Trigonal Pb2Y2ZnW2O12 from first principles

This crystal was derived from Ba2La2ZnW2O12 (R-3) by replacing Ba by Pb, then replacing La by Y.

We optimised the atoms and lattice with plane-wave PBEsol in VASP, keeping the symmetry. We then ran the hybrid HSE06 (VASP) on the result. For comparison we relaxed it with the machine-learned potential MACE-MPA-0+D3(BJ).

Computing times, on virtual CPUs of a shared Intel Xeon server
Method | k-points | One run
PBEsol (VASP) | 4×4×4 | 2 min on 4 CPUs
r2SCAN (VASP) | 4×4×4 | 4.4 min on 6 CPUs
HSE06 (VASP) | 2×2×2 | 4.2 min on 12 CPUs
MACE-MPA-0+D3(BJ) | n/a | 1.1 s on 1 CPU
One run is the wall time to compute the 19-atom cell from scratch, at fixed geometry with those k-points, plus any analysis of its bands, orbitals and charges, which differs between methods.

Spin-orbit coupling is left out of the properties listed below, though the crystal holds Pb and W.

The crystal is trigonal (R-3). Its primitive cell in POSCAR format:
Pb2Y2ZnW2O12
1.0
2.7898 4.8321 0
-2.7898 4.8321 0
0 -3.2214 8.7917
O Zn Pb Y W
12 1 2 2 2
Direct
0.3142 0.4516 0.6485
0.6858 0.5484 0.3515
0.4516 0.8826 0.6485
0.5484 0.1174 0.3515
0.8826 0.3142 0.6485
0.1174 0.6858 0.3515
0.1238 0.3188 0.1067
0.8762 0.6812 0.8933
0.3188 0.664 0.1067
0.6812 0.336 0.8933
0.664 0.1238 0.1067
0.336 0.8762 0.8933
0 0 0
0.8563 0.8563 0.569
0.1437 0.1437 0.431
0.7068 0.7068 0.1204
0.2932 0.2932 0.8796
0.5833 0.5833 0.7499
0.4167 0.4167 0.2501

At 0 K, MACE-MPA-0+D3(BJ) finds no imaginary vibration in a supercell of 76 atoms.

Band gap (eV): PBEsol gives 2.50, HSE06 gives 3.72
Formation energy (eV/atom): PBEsol gives −2.346
Volume per atom (Å³): PBEsol gives 12.48, MACE-MPA-0+D3(BJ) gives 12.86
Bulk modulus (GPa): MACE-MPA-0+D3(BJ) gives 126

In PBEsol the gap is direct; the valence edge is mainly O p; the conduction edge is mainly W d.